Relaxed structures: TaPt9Cu2

In TaPt9Cu2, one Ta atom in 4 was replaced by Nb or Mo. All runs used one cell of 48 atoms, in which the atoms and the lattice relaxed.

TaPt9Cu2 (P4/mmm), relaxed in r2SCAN:
{"group": "P4/mmm", "cell": {"a": 3.914, "c": 11.615}, "sites": [["Cu", "2g", 0, 0, 0.3398], ["Pt", "1c", 0.5, 0.5, 0], ["Pt", "2e", 0, 0.5, 0.5], ["Pt", "2h", 0.5, 0.5, 0.3346], ["Pt", "4i", 0, 0.5, 0.1678], ["Ta", "1a", 0, 0, 0]]}

TaPt9Cu2 (P4/mmm), relaxed in PBEsol:
{"group": "P4/mmm", "cell": {"a": 3.891, "c": 11.567}, "sites": [["Cu", "2g", 0, 0, 0.3396], ["Pt", "1c", 0.5, 0.5, 0], ["Pt", "2e", 0, 0.5, 0.5], ["Pt", "2h", 0.5, 0.5, 0.3349], ["Pt", "4i", 0, 0.5, 0.1683], ["Ta", "1a", 0, 0, 0]]}

TaPt9Cu2 (P4/mmm), relaxed in r2SCAN+D3(BJ)-ATM:
{"group": "P4/mmm", "cell": {"a": 3.907, "c": 11.595}, "sites": [["Cu", "2g", 0, 0, 0.3397], ["Pt", "1c", 0.5, 0.5, 0], ["Pt", "2e", 0, 0.5, 0.5], ["Pt", "2h", 0.5, 0.5, 0.3346], ["Pt", "4i", 0, 0.5, 0.168], ["Ta", "1a", 0, 0, 0]]}

TaPt9Cu2 (P4/mmm), relaxed in HSE06:
{"group": "P4/mmm", "cell": {"a": 3.906, "c": 11.599}, "sites": [["Cu", "2g", 0, 0, 0.3387], ["Pt", "1c", 0.5, 0.5, 0], ["Pt", "2e", 0, 0.5, 0.5], ["Pt", "2h", 0.5, 0.5, 0.3346], ["Pt", "4i", 0, 0.5, 0.1674], ["Ta", "1a", 0, 0, 0]]}

TaPt9Cu2 (P4/mmm), relaxed in HSE12:
{"group": "P4/mmm", "cell": {"a": 3.899, "c": 11.596}, "sites": [["Cu", "2g", 0, 0, 0.3384], ["Pt", "1c", 0.5, 0.5, 0], ["Pt", "2e", 0, 0.5, 0.5], ["Pt", "2h", 0.5, 0.5, 0.3349], ["Pt", "4i", 0, 0.5, 0.1675], ["Ta", "1a", 0, 0, 0]]}

Nb substituting for Ta in TaPt9Cu2 (P4/mmm), 1 in 4, relaxed in r2SCAN:
{"group": "I4/mmm", "cell": {"a": 7.827, "c": 23.243}, "sites": [["Cu", "4e", 0, 0, 0.1697], ["Cu", "4e", 0, 0, 0.3301], ["Cu", "8g", 0, 0.5, 0.1699], ["Nb", "2a", 0, 0, 0], ["Pt", "8h", 0.25, 0.25, 0.5], ["Pt", "16m", 0.2498, 0.2498, 0.3327], ["Pt", "16n", 0, 0.2498, 0.4161], ["Pt", "16n", 0, 0.25, 0.2499], ["Pt", "16n", 0, 0.2504, 0.0841], ["Ta", "2b", 0, 0, 0.5], ["Ta", "4c", 0, 0.5, 0]]}

Nb substituting for Ta in TaPt9Cu2 (P4/mmm), 1 in 4, relaxed in PBEsol:
{"group": "I4/mmm", "cell": {"a": 7.78, "c": 23.142}, "sites": [["Cu", "4e", 0, 0, 0.1697], ["Cu", "4e", 0, 0, 0.3302], ["Cu", "8g", 0, 0.5, 0.1698], ["Nb", "2a", 0, 0, 0], ["Pt", "8h", 0.2499, 0.2499, 0], ["Pt", "16m", 0.2498, 0.2498, 0.3325], ["Pt", "16n", 0, 0.2499, 0.4159], ["Pt", "16n", 0, 0.25, 0.2499], ["Pt", "16n", 0, 0.2503, 0.0843], ["Ta", "2b", 0, 0, 0.5], ["Ta", "4c", 0, 0.5, 0]]}

Nb substituting for Ta in TaPt9Cu2 (P4/mmm), 1 in 4, relaxed in r2SCAN+D3(BJ)-ATM:
{"group": "I4/mmm", "cell": {"a": 7.812, "c": 23.2}, "sites": [["Cu", "4e", 0, 0, 0.1697], ["Cu", "4e", 0, 0, 0.3301], ["Cu", "8g", 0, 0.5, 0.1699], ["Nb", "2a", 0, 0, 0], ["Pt", "8h", 0.25, 0.25, 0.5], ["Pt", "16m", 0.2498, 0.2498, 0.3327], ["Pt", "16n", 0, 0.2498, 0.416], ["Pt", "16n", 0, 0.25, 0.2499], ["Pt", "16n", 0, 0.2504, 0.0842], ["Ta", "2b", 0, 0, 0.5], ["Ta", "4c", 0, 0.5, 0]]}

Nb substituting for Ta in TaPt9Cu2 (P4/mmm), 1 in 4, relaxed in HSE06:
{"group": "I4/mmm", "cell": {"a": 7.809, "c": 23.205}, "sites": [["Cu", "4e", 0, 0, 0.1693], ["Cu", "4e", 0, 0, 0.3306], ["Cu", "8g", 0, 0.5, 0.1693], ["Nb", "2a", 0, 0, 0], ["Pt", "8h", 0.2499, 0.2499, 0], ["Pt", "16m", 0.2499, 0.2499, 0.3327], ["Pt", "16n", 0, 0.2499, 0.4163], ["Pt", "16n", 0, 0.25, 0.25], ["Pt", "16n", 0, 0.2502, 0.0838], ["Ta", "2b", 0, 0, 0.5], ["Ta", "4c", 0, 0.5, 0]]}

Nb substituting for Ta in TaPt9Cu2 (P4/mmm), 1 in 4, relaxed in HSE12:
{"group": "I4/mmm", "cell": {"a": 7.796, "c": 23.198}, "sites": [["Cu", "4e", 0, 0, 0.1691], ["Cu", "4e", 0, 0, 0.3308], ["Cu", "8g", 0, 0.5, 0.1692], ["Nb", "2a", 0, 0, 0], ["Pt", "8h", 0.2499, 0.2499, 0], ["Pt", "16m", 0.2499, 0.2499, 0.3325], ["Pt", "16n", 0, 0.2499, 0.4163], ["Pt", "16n", 0, 0.25, 0.25], ["Pt", "16n", 0, 0.2501, 0.0838], ["Ta", "2b", 0, 0, 0.5], ["Ta", "4c", 0, 0.5, 0]]}

Mo substituting for Ta in TaPt9Cu2 (P4/mmm), 1 in 4, relaxed in r2SCAN:
{"group": "I4/mmm", "cell": {"a": 7.817, "c": 23.242}, "sites": [["Cu", "4e", 0, 0, 0.17], ["Cu", "4e", 0, 0, 0.3301], ["Cu", "8g", 0, 0.5, 0.1692], ["Mo", "2a", 0, 0, 0], ["Pt", "8h", 0.2486, 0.2486, 0], ["Pt", "16m", 0.2499, 0.2499, 0.3328], ["Pt", "16n", 0, 0.2491, 0.0837], ["Pt", "16n", 0, 0.2499, 0.4162], ["Pt", "16n", 0, 0.2504, 0.25], ["Ta", "2b", 0, 0, 0.5], ["Ta", "4c", 0, 0.5, 0]]}

Mo substituting for Ta in TaPt9Cu2 (P4/mmm), 1 in 4, relaxed in PBEsol:
{"group": "I4/mmm", "cell": {"a": 7.771, "c": 23.141}, "sites": [["Cu", "4e", 0, 0, 0.1699], ["Cu", "4e", 0, 0, 0.3302], ["Cu", "8g", 0, 0.5, 0.1692], ["Mo", "2a", 0, 0, 0], ["Pt", "8h", 0.2486, 0.2486, 0], ["Pt", "16m", 0.25, 0.25, 0.3326], ["Pt", "16n", 0, 0.2489, 0.0839], ["Pt", "16n", 0, 0.2499, 0.416], ["Pt", "16n", 0, 0.2503, 0.25], ["Ta", "2b", 0, 0, 0.5], ["Ta", "4c", 0, 0.5, 0]]}

Mo substituting for Ta in TaPt9Cu2 (P4/mmm), 1 in 4, relaxed in r2SCAN+D3(BJ)-ATM:
{"group": "I4/mmm", "cell": {"a": 7.802, "c": 23.202}, "sites": [["Cu", "4e", 0, 0, 0.17], ["Cu", "4e", 0, 0, 0.3301], ["Cu", "8g", 0, 0.5, 0.1692], ["Mo", "2a", 0, 0, 0], ["Pt", "8h", 0.2486, 0.2486, 0], ["Pt", "16m", 0.2499, 0.2499, 0.3327], ["Pt", "16n", 0, 0.2491, 0.0838], ["Pt", "16n", 0, 0.2499, 0.4161], ["Pt", "16n", 0, 0.2503, 0.25], ["Ta", "2b", 0, 0, 0.5], ["Ta", "4c", 0, 0.5, 0]]}

Mo substituting for Ta in TaPt9Cu2 (P4/mmm), 1 in 4, relaxed in HSE06:
{"group": "I4/mmm", "cell": {"a": 7.802, "c": 23.191}, "sites": [["Cu", "4e", 0, 0, 0.1696], ["Cu", "4e", 0, 0, 0.3306], ["Cu", "8g", 0, 0.5, 0.1687], ["Mo", "2a", 0, 0, 0], ["Pt", "8h", 0.2483, 0.2483, 0], ["Pt", "16m", 0.25, 0.25, 0.3328], ["Pt", "16n", 0, 0.2486, 0.0834], ["Pt", "16n", 0, 0.2499, 0.4165], ["Pt", "16n", 0, 0.2504, 0.25], ["Ta", "2b", 0, 0, 0.5], ["Ta", "4c", 0, 0.5, 0]]}

Mo substituting for Ta in TaPt9Cu2 (P4/mmm), 1 in 4, relaxed in HSE12:
{"group": "I4/mmm", "cell": {"a": 7.792, "c": 23.171}, "sites": [["Cu", "4e", 0, 0, 0.1695], ["Cu", "4e", 0, 0, 0.3308], ["Cu", "8g", 0, 0.5, 0.1685], ["Mo", "2a", 0, 0, 0], ["Pt", "8h", 0.2483, 0.2483, 0], ["Pt", "16m", 0.25, 0.25, 0.3327], ["Pt", "16n", 0, 0.2485, 0.0834], ["Pt", "16n", 0, 0.2499, 0.4165], ["Pt", "16n", 0, 0.2503, 0.25], ["Ta", "2b", 0, 0, 0.5], ["Ta", "4c", 0, 0.5, 0]]}
